Computed properties of Hf6ZrMoN4 (Imm2)

This crystal was modelled from Hf3ZrN2 (Amm2; itself made from Hf2N by substitution) by replacing 50% of the Zr by Mo in an ordered pattern.

Method
VASP relaxed the cell in PBE, with PBE PAW potentials (N, Zr_sv, Mo_sv, Hf_pv), a 520 eV cutoff, Gaussian smearing of 0.1 eV. A copy was also relaxed with the machine-learned potential SevenNet-0.

Computing times, on virtual CPUs of a shared server
Method | k-points | One run
PBE (VASP) | 6×6×6 | 2 min on 12 CPUs
LAK (VASP) | 6×6×6 | 7.1 min on 8 CPUs
SevenNet-0 | n/a | under 1 s on 1 CPU
One run is the wall time to compute the 12-atom cell from scratch, at fixed geometry with those k-points, plus any analysis of its bands, orbitals and charges, which differs between methods.

A machine-learned potential finds that this structure, once disturbed, distorts and gains at least 22 meV per atom. The density of states is a broadened average over interpolated bands, and can be 20% or more from the value at the Fermi level itself.

Structure
The crystal is orthorhombic (Imm2). Its primitive cell in POSCAR format:
Hf6ZrMoN4
1.0
5.3011 0.0576 3.228
-0.0178 -5.3014 -3.228
0.0178 5.3014 -3.228
N Mo Zr Hf
4 1 1 6
Direct
0.9937 0.9937 0
0.0048 0.5048 0.5
0.5001 0.2557 0.7556
0.5001 0.7446 0.2444
0.7051 0.7051 0
0.7058 0.2058 0.5
0.2947 0.2947 0
0.2977 0.7977 0.5
0.2061 0.2497 0.4567
0.2061 0.7493 0.9563
0.793 0.2497 0.0437
0.793 0.7493 0.5433

Properties
Property | PBE | SevenNet-0
Formation energy (eV/atom) | −1.132 | −1.135
Volume per atom (Å³) | 15.12 | 15.24
Density of states within 0.4 eV of E_F (states/eV per atom) | 0.48 | n/a

It has no band gap in PBE.

Stability
At 0 K, SevenNet-0 finds it unstable, with imaginary vibration at the zone centre (down to 40i cm⁻¹).